Relaxed structures: LuTiO3Cl

Biaxial strain was applied to LuTiO3Cl in the (010) plane. Positive strain is tensile. Indices refer to the conventional cell of the ordered crystal (C2/m). The atoms and the rest of the lattice relaxed, so that the only stress is the imposed one.

LuTiO3Cl (C2/m), relaxed in PBE (VASP):
{"group": "C2/m", "cell": {"a": 9.927, "b": 3.839, "c": 9.62, "beta": 105.91}, "sites": [["Cl", "4i", 0.116, 0.5, 0.9095], ["Lu", "4i", 0.2308, 0.5, 0.2055], ["O", "4i", 0.0763, 0, 0.6275], ["O", "4i", 0.1542, 0, 0.2444], ["O", "4i", 0.1708, 0.5, 0.4318], ["Ti", "4i", 0.1172, 0, 0.4252]]}

LuTiO3Cl (C2/m), -1.6% biaxial strain in the (010) plane, relaxed in PBE (VASP):
{"group": "C2/m", "cell": {"a": 9.768, "b": 3.883, "c": 9.466, "beta": 105.91}, "sites": [["Cl", "4i", 0.1139, 0.5, 0.9067], ["Lu", "4i", 0.226, 0.5, 0.2028], ["O", "4i", 0.0778, 0, 0.6292], ["O", "4i", 0.1529, 0, 0.2417], ["O", "4i", 0.1687, 0.5, 0.4309], ["Ti", "4i", 0.1182, 0, 0.4256]]}

LuTiO3Cl (C2/m), -0.8% biaxial strain in the (010) plane, relaxed in PBE (VASP):
{"group": "C2/m", "cell": {"a": 9.848, "b": 3.861, "c": 9.543, "beta": 105.91}, "sites": [["Cl", "4i", 0.1149, 0.5, 0.9082], ["Lu", "4i", 0.2284, 0.5, 0.2042], ["O", "4i", 0.077, 0, 0.6283], ["O", "4i", 0.1535, 0, 0.2431], ["O", "4i", 0.1698, 0.5, 0.4313], ["Ti", "4i", 0.1177, 0, 0.4254]]}

LuTiO3Cl (C2/m), +0.8% biaxial strain in the (010) plane, relaxed in PBE (VASP):
{"group": "C2/m", "cell": {"a": 10.006, "b": 3.818, "c": 9.697, "beta": 105.91}, "sites": [["Cl", "4i", 0.117, 0.5, 0.9106], ["Lu", "4i", 0.2332, 0.5, 0.2068], ["O", "4i", 0.0755, 0, 0.6267], ["O", "4i", 0.1549, 0, 0.2457], ["O", "4i", 0.1717, 0.5, 0.4323], ["Ti", "4i", 0.1168, 0, 0.425]]}

LuTiO3Cl (C2/m), +1.6% biaxial strain in the (010) plane, relaxed in PBE (VASP):
{"group": "C2/m", "cell": {"a": 10.086, "b": 3.798, "c": 9.774, "beta": 105.91}, "sites": [["Cl", "4i", 0.1181, 0.5, 0.9115], ["Lu", "4i", 0.2355, 0.5, 0.2081], ["O", "4i", 0.0747, 0, 0.626], ["O", "4i", 0.1556, 0, 0.247], ["O", "4i", 0.1724, 0.5, 0.4329], ["Ti", "4i", 0.1163, 0, 0.4247]]}

LuTiO3Cl (C2/m), +1.6% biaxial strain in the (010) plane, other dimensions held, relaxed in PBE (VASP):
{"group": "C2/m", "cell": {"a": 10.086, "b": 3.839, "c": 9.774, "beta": 105.91}, "sites": [["Cl", "4i", 0.1185, 0.5, 0.9115], ["Lu", "4i", 0.2352, 0.5, 0.2091], ["O", "4i", 0.0741, 0, 0.6262], ["O", "4i", 0.1574, 0, 0.2484], ["O", "4i", 0.1725, 0.5, 0.4325], ["Ti", "4i", 0.1172, 0, 0.425]]}
